Relaxed structures: Hg2GeSiAs4

In Hg2GeSiAs4, one Hg atom in 8 (site 1 of 2) was replaced by Ga, Ag or Au. All runs used one cell of 32 atoms, in which the atoms and the lattice relaxed.

Hg2GeSiAs4 (I-4), relaxed in PBEsol (VASP):
{"group": "I-4", "cell": {"a": 5.926, "c": 11.202}, "sites": [["As", "8g", 0.2196, 0.7441, 0.3722], ["Ge", "2b", 0, 0, 0.5], ["Hg", "2a", 0, 0, 0], ["Hg", "2d", 0, 0.5, 0.75], ["Si", "2c", 0, 0.5, 0.25]]}

Ga substituting for Hg (site 1 of 2) in Hg2GeSiAs4 (I-4), 1 in 8, relaxed in r2SCAN (VASP):
{"group": "I-4", "cell": {"a": 8.387, "c": 22.447}, "sites": [["As", "8g", 0.0185, 0.765, 0.8123], ["As", "8g", 0.0195, 0.2632, 0.5648], ["As", "8g", 0.0196, 0.2523, 0.0606], ["As", "8g", 0.0209, 0.7589, 0.3163], ["Ga", "2a", 0, 0, 0], ["Ge", "4e", 0, 0, 0.2532], ["Ge", "4f", 0, 0.5, 0.5017], ["Hg", "2b", 0, 0, 0.5], ["Hg", "2c", 0, 0.5, 0.25], ["Hg", "2d", 0, 0.5, 0.75], ["Hg", "8g", 0.2473, 0.2473, 0.8754], ["Si", "8g", 0.2442, 0.7517, 0.8755]]}

Ga substituting for Hg (site 1 of 2) in Hg2GeSiAs4 (I-4), 1 in 8, relaxed in PBEsol (VASP):
{"group": "I-4", "cell": {"a": 8.351, "c": 22.478}, "sites": [["As", "8g", 0.017, 0.7637, 0.8123], ["As", "8g", 0.0178, 0.2612, 0.5648], ["As", "8g", 0.0182, 0.2524, 0.0607], ["As", "8g", 0.0186, 0.7574, 0.3163], ["Ga", "2a", 0, 0, 0], ["Ge", "4e", 0, 0, 0.2533], ["Ge", "4f", 0, 0.5, 0.5019], ["Hg", "2b", 0, 0, 0.5], ["Hg", "2c", 0, 0.5, 0.25], ["Hg", "2d", 0, 0.5, 0.75], ["Hg", "8g", 0.2466, 0.2471, 0.8756], ["Si", "8g", 0.2447, 0.7516, 0.8754]]}

Ag substituting for Hg (site 1 of 2) in Hg2GeSiAs4 (I-4), 1 in 8, relaxed in r2SCAN (VASP):
{"group": "I-4", "cell": {"a": 8.413, "c": 22.228}, "sites": [["Ag", "2a", 0, 0, 0], ["As", "8g", 0.0173, 0.2644, 0.5643], ["As", "8g", 0.019, 0.7628, 0.3149], ["As", "8g", 0.0212, 0.7639, 0.814], ["As", "8g", 0.0222, 0.258, 0.0604], ["Ge", "4e", 0, 0, 0.2506], ["Ge", "4f", 0, 0.5, 0.0006], ["Hg", "2b", 0, 0, 0.5], ["Hg", "2c", 0, 0.5, 0.25], ["Hg", "2d", 0, 0.5, 0.75], ["Hg", "8g", 0.2423, 0.752, 0.1237], ["Si", "8g", 0.2488, 0.2507, 0.1237]]}

Ag substituting for Hg (site 1 of 2) in Hg2GeSiAs4 (I-4), 1 in 8, relaxed in PBEsol (VASP):
{"group": "I-4", "cell": {"a": 8.358, "c": 22.363}, "sites": [["Ag", "2a", 0, 0, 0], ["As", "8g", 0.0162, 0.2627, 0.5641], ["As", "8g", 0.0172, 0.7613, 0.3147], ["As", "8g", 0.0185, 0.7621, 0.8142], ["As", "8g", 0.0201, 0.2551, 0.0604], ["Ge", "4e", 0, 0, 0.2503], ["Ge", "4f", 0, 0.5, 0.0007], ["Hg", "2b", 0, 0, 0.5], ["Hg", "2c", 0, 0.5, 0.25], ["Hg", "2d", 0, 0.5, 0.75], ["Hg", "8g", 0.2434, 0.7509, 0.1235], ["Si", "8g", 0.2483, 0.2504, 0.1239]]}

Au substituting for Hg (site 1 of 2) in Hg2GeSiAs4 (I-4), 1 in 8, relaxed in r2SCAN (VASP):
{"group": "I-4", "cell": {"a": 8.411, "c": 22.234}, "sites": [["As", "8g", 0.0175, 0.2641, 0.5645], ["As", "8g", 0.0196, 0.2562, 0.0595], ["As", "8g", 0.0204, 0.7618, 0.3153], ["As", "8g", 0.0209, 0.7643, 0.8137], ["Au", "2a", 0, 0, 0], ["Ge", "4e", 0, 0, 0.2511], ["Ge", "4f", 0, 0.5, 0.5003], ["Hg", "2b", 0, 0, 0.5], ["Hg", "2c", 0, 0.5, 0.25], ["Hg", "2d", 0, 0.5, 0.75], ["Hg", "8g", 0.2431, 0.7517, 0.1245], ["Si", "8g", 0.2477, 0.2487, 0.1231]]}

Au substituting for Hg (site 1 of 2) in Hg2GeSiAs4 (I-4), 1 in 8, relaxed in PBEsol (VASP):
{"group": "I-4", "cell": {"a": 8.352, "c": 22.382}, "sites": [["As", "8g", 0.0166, 0.2625, 0.5643], ["As", "8g", 0.0172, 0.2537, 0.0599], ["As", "8g", 0.0183, 0.7625, 0.8139], ["As", "8g", 0.0188, 0.7605, 0.315], ["Au", "2a", 0, 0, 0], ["Ge", "4e", 0, 0, 0.2508], ["Ge", "4f", 0, 0.5, 0.5], ["Hg", "2b", 0, 0, 0.5], ["Hg", "2c", 0, 0.5, 0.25], ["Hg", "2d", 0, 0.5, 0.75], ["Hg", "8g", 0.2447, 0.7506, 0.1244], ["Si", "8g", 0.2472, 0.2485, 0.1235]]}
